Relaxed structures: Mg4SnSiO8

In Mg4SnSiO8, every Mg atom was replaced by Zn or Cd. Each began in the structure of Mg4SnSiO8, and the atoms and the lattice relaxed within its symmetry.

Mg4SnSiO8 (F-43m), relaxed in optB86b-vdW (VASP):
{"group": "F-43m", "cell": {"a": 8.379}, "sites": [["Mg", "16e", 0.1241, 0.1241, 0.6241], ["O", "16e", 0.1156, 0.1156, 0.3844], ["O", "16e", 0.1174, 0.1174, 0.8826], ["Si", "4a", 0, 0, 0], ["Sn", "4c", 0.25, 0.25, 0.25]]}

Mg4SnSiO8 (F-43m), relaxed in rMS-RPBEl (VASP):
{"group": "F-43m", "cell": {"a": 8.447}, "sites": [["Mg", "16e", 0.1238, 0.1238, 0.6238], ["O", "16e", 0.1161, 0.1161, 0.3839], ["O", "16e", 0.1164, 0.1164, 0.8836], ["Si", "4a", 0, 0, 0], ["Sn", "4c", 0.25, 0.25, 0.25]]}

Zn4SnSiO8 (F-43m), relaxed in r2SCAN (our DFT code):
{"group": "F-43m", "cell": {"a": 8.411}, "sites": [["O", "16e", 0.1152, 0.1152, 0.8848], ["O", "16e", 0.1166, 0.1166, 0.3834], ["Si", "4a", 0, 0, 0], ["Sn", "4c", 0.25, 0.25, 0.25], ["Zn", "16e", 0.1255, 0.1255, 0.6255]]}

Zn4SnSiO8 (F-43m), relaxed in PBEsol (our DFT code):
{"group": "F-43m", "cell": {"a": 8.411}, "sites": [["O", "16e", 0.1158, 0.1158, 0.8842], ["O", "16e", 0.1161, 0.1161, 0.3839], ["Si", "4a", 0, 0, 0], ["Sn", "4c", 0.25, 0.25, 0.25], ["Zn", "16e", 0.1258, 0.1258, 0.6258]]}

Zn4SnSiO8 (F-43m), relaxed in optB86b-vdW (VASP):
{"group": "F-43m", "cell": {"a": 8.468}, "sites": [["O", "16e", 0.1155, 0.1155, 0.8845], ["O", "16e", 0.1163, 0.1163, 0.3837], ["Si", "4a", 0, 0, 0], ["Sn", "4c", 0.25, 0.25, 0.25], ["Zn", "16e", 0.1258, 0.1258, 0.6258]]}

Cd4SnSiO8 (F-43m), relaxed in r2SCAN (our DFT code):
{"group": "F-43m", "cell": {"a": 8.95}, "sites": [["Cd", "16e", 0.1277, 0.1277, 0.6277], ["O", "16e", 0.1079, 0.1079, 0.8921], ["O", "16e", 0.1237, 0.1237, 0.3763], ["Si", "4a", 0, 0, 0], ["Sn", "4c", 0.25, 0.25, 0.25]]}

Cd4SnSiO8 (F-43m), relaxed in optB86b-vdW (VASP):
{"group": "F-43m", "cell": {"a": 9.008}, "sites": [["Cd", "16e", 0.1279, 0.1279, 0.6279], ["O", "16e", 0.1081, 0.1081, 0.8919], ["O", "16e", 0.1234, 0.1234, 0.3766], ["Si", "4a", 0, 0, 0], ["Sn", "4c", 0.25, 0.25, 0.25]]}

Cd4SnSiO8 (F-43m), relaxed in rMS-RPBEl (VASP):
{"group": "F-43m", "cell": {"a": 9.078}, "sites": [["Cd", "16e", 0.1275, 0.1275, 0.6275], ["O", "16e", 0.1074, 0.1074, 0.8926], ["O", "16e", 0.1239, 0.1239, 0.3761], ["Si", "4a", 0, 0, 0], ["Sn", "4c", 0.25, 0.25, 0.25]]}
